Relaxed structures: Mg2CdZnO4

In Mg2CdZnO4, one Zn atom in 4 was replaced by Cu or Ga. All runs used one cell of 32 atoms, in which the atoms and the lattice relaxed.

Cu substituting for Zn in Mg2CdZnO4 (Pm), 1 in 4, spin-polarized, relaxed in PBE (VASP):
32
Lattice="-5.3601 0 5.7924 5.4543 0 5.8789 -5.4072 6.7572 -0.0432" pbc="T T T"
O -4.689 5.074 1.047
Zn 0.014 0 1.931
O -2.036 3.375 1.911
O -4.635 3.406 3.72
Mg -2.601 0 3.822
O 0.766 0 3.755
Mg 2.738 0 3.848
Mg -2.666 3.384 3.834
O 0.773 3.352 3.763
Cd -5.381 1.67 4.808
O -2.202 1.696 4.84
O -7.609 5.061 4.797
O -2.212 5.079 4.847
O 3.195 1.678 4.89
Cd -5.376 5.079 4.907
Cd 0.026 5.087 4.851
Cd 0.031 1.679 4.951
Mg -2.633 1.691 6.813
Mg -8.041 5.066 6.77
Mg -2.632 5.073 6.833
O -4.642 1.683 6.883
Mg 2.775 1.684 6.876
O 0.764 1.726 7.023
O -4.643 5.031 6.98
O -2.013 0 7.704
Zn -5.38 3.339 7.749
O -1.989 3.382 7.746
Cu 0.063 0 7.775
O 3.451 0 7.775
Zn 0.028 3.418 7.792
O 0.897 0 9.513
Mg -2.619 3.373 9.67

Ga substituting for Zn in Mg2CdZnO4 (Pm), 1 in 4, relaxed in PBE (VASP):
32
Lattice="-5.3793 0 5.9046 5.4209 0 5.9433 -5.4001 6.7097 -0.0194" pbc="T T T"
O -4.652 5.029 1.118
Zn -0.02 0 1.96
O -2.04 3.35 1.959
O 0.783 0 3.757
O -4.642 3.331 3.759
Mg -2.674 0 3.896
Mg 2.731 0 3.948
Mg -2.677 3.348 3.901
O -2.243 1.666 4.943
Cd 0.01 1.678 4.934
O -7.643 5.044 4.924
Cd -5.39 5.032 4.915
Cd -5.402 1.684 4.979
O 3.146 1.683 4.973
O -2.254 5.027 4.953
Cd -0.002 5.025 4.998
Mg -2.638 1.695 6.92
Mg -8.038 5.015 6.901
Mg -2.651 5.036 6.934
O -4.631 1.681 7.042
Mg 2.749 1.674 6.954
O 0.705 1.584 7.086
O -4.695 5.126 7.067
O -1.885 0 7.896
Ga 0.04 0 7.903
O 3.371 0 7.906
Zn -5.4 3.336 7.883
O -2.019 3.36 7.883
Zn 0 3.374 7.902
O 0.746 0 9.634
O -4.621 3.379 9.683
Mg -2.657 3.361 9.825
